Crystal record: Mg2Ni4Ag6B (Fd-3m)

The starting structure is that of Mg8Rh4B (Fd-3m), with Rh replaced by Ni, and the Mg on one of its sites replaced by Ag.

Method
VASP relaxed the atoms and the lattice in PBE, with PBE PAW potentials (B, Mg, Ni_pv, Ag), a 520 eV cutoff, Gaussian smearing of 0.1 eV and 4×4×4 k-points along the computed cell's own vectors. The spins are collinear and spin–orbit coupling is left out, so no moment has an orbital part. An atom's moment is the part within a sphere round it, so the atoms' moments needn't add up to the cell's.

Computing times, on virtual CPUs of a shared server
Method | k-points | Work | Runs | Total CPU time
PBE (VASP) | 4×4×4 | 1 cell of 26 atoms, relaxed | 4 | 2.3 h
A total includes any relaxation, mostly from another method's geometry, and further runs for band edges, spin states, other properties or references, whose cells and meshes can differ.

The PBE formation energy is against the pure elements, each relaxed by the same method, and has no fitted corrections. In a test on known compounds, such values lay typically 0.05 eV per atom from measured enthalpies, and over 0.18 in one case of ten.

Results
Property | Method and value
Net spin moment of the 26-atom cell | PBE gives 0.00 μB
Formation energy | PBE gives 0.023 eV/atom
Volume | PBE gives 15.22 Å³ per atom

In PBE the state given has no atom with a moment of 0.1 μB or more, and no gap or one of under 0.1 eV. Its spins started with sizes of 1.5 μB on Ni. The crystal was first relaxed from a start with parallel spins, and two other patterns of signs were then tried at that geometry. Both ended with much the same moments as the first. An order that wasn't tried may lie lower. The relaxation kept the symmetry of the atoms and their starting spins. Any distortions of under 0.02 Å were then averaged out.

As the formation energy is positive, the crystal is unstable against its elements in this method.

Structure
The crystal is cubic, Fd-3m (No. 227, origin choice 1), with a = 11.653 Å. These and the sites are of the conventional cell, and the computed one has 26 atoms.

Element | Site | Position | Spin moment in PBE (μB)
B | 8b | 0, 0, 1/2 | 0.00
Mg | 16d | 0.1250, 0.1250, 0.6250 | 0.00
Ni | 32e | 0.0925, 0.0925, 0.4075 | 0.00
Ag | 48f | 0, 0, 0.1893 | 0.00